Relaxed structures: PbSiSb2

In PbSiSb2, every Pb atom was replaced by Mg, Ge or Hg. Each began in the structure of PbSiSb2, and the atoms and the lattice relaxed within its symmetry.

PbSiSb2 (R3m), unstable to distortion according to a learned potential, relaxed in PBE+D3(BJ) (VASP):
{"group": "R3m", "cell": {"a": 4.126, "c": 28.033}, "sites": [["Pb", "3a", 0, 0, 0.8739], ["Sb", "3a", 0, 0, 0.0112], ["Sb", "3a", 0, 0, 0.4783], ["Si", "3a", 0, 0, 0.3866]]}

MgSiSb2 (R3m), unstable to distortion according to a learned potential, relaxed in PBE+D3(BJ) (VASP):
{"group": "R3m", "cell": {"a": 4.378, "c": 21.964}, "sites": [["Mg", "3a", 0, 0, 0.1288], ["Sb", "3a", 0, 0, 0.504], ["Sb", "3a", 0, 0, 0.9988], ["Si", "3a", 0, 0, 0.6184]]}

GeSiSb2 (R3m), unstable to distortion according to a learned potential, relaxed in PBE+D3(BJ) (VASP):
{"group": "R3m", "cell": {"a": 4.039, "c": 26.571}, "sites": [["Ge", "3a", 0, 0, 0.8681], ["Sb", "3a", 0, 0, 0.0093], ["Sb", "3a", 0, 0, 0.4847], ["Si", "3a", 0, 0, 0.3879]]}

HgSiSb2 (R3m), held on the lattice of PbSiSb2, relaxed in PBE+D3(BJ) (VASP):
{"group": "R3m", "cell": {"a": 4.125, "c": 28.037}, "sites": [["Hg", "3a", 0, 0, 0.1113], ["Sb", "3a", 0, 0, 0.5254], ["Sb", "3a", 0, 0, 0.9951], ["Si", "3a", 0, 0, 0.6183]]}
